Relaxed structures: CrRh2Ni5

One point defect at a time was put into CrRh2Ni5: Ni vacancy (site 3 of 3); Rh vacancy. The perfect cell has 32 atoms. Its lattice was held, and the atoms relaxed.

A neutral Ni vacancy (site 3 of 3) in CrRh2Ni5 (Pbam), 32-atom cell, spin-polarized, relaxed in r2SCAN:
31
Lattice="-5.0575 0 -3.5561 5.0575 0 -3.5561 0 -10.1243 0" pbc="T T T"
Cr 0.007 -0.014 -7.1
Rh -1.239 -8.859 -5.334
Ni 1.318 -8.843 -5.334
Ni -1.225 -6.348 -5.334
Rh 1.269 -6.258 -5.334
Rh -1.224 -3.805 -5.334
Ni -1.289 -1.29 -5.334
Rh 1.26 -1.332 -5.334
Ni -5.016 -7.625 -3.554
Ni 0.042 -7.625 -3.558
Ni 2.571 -7.547 -3.568
Ni 5.024 -5.07 -3.568
Cr 2.478 -5.02 -3.584
Ni -2.556 -2.559 -3.571
Ni -0.022 -2.529 -3.562
Ni 5.036 -2.529 -3.55
Ni -2.522 -0.003 -3.552
Cr 0.007 -0.014 -3.569
Ni 2.535 -0.003 -3.56
Ni -2.487 -7.547 -3.544
Ni -0.033 -5.07 -3.544
Cr -2.58 -5.02 -3.528
Ni 2.502 -2.559 -3.541
Rh -1.225 -8.865 -1.778
Ni 1.316 -8.835 -1.778
Ni -1.231 -6.352 -1.778
Rh 1.287 -6.324 -1.778
Rh -1.342 -3.791 -1.778
Ni 1.214 -3.768 -1.778
Ni -1.304 -1.297 -1.778
Rh 1.242 -1.261 -1.778
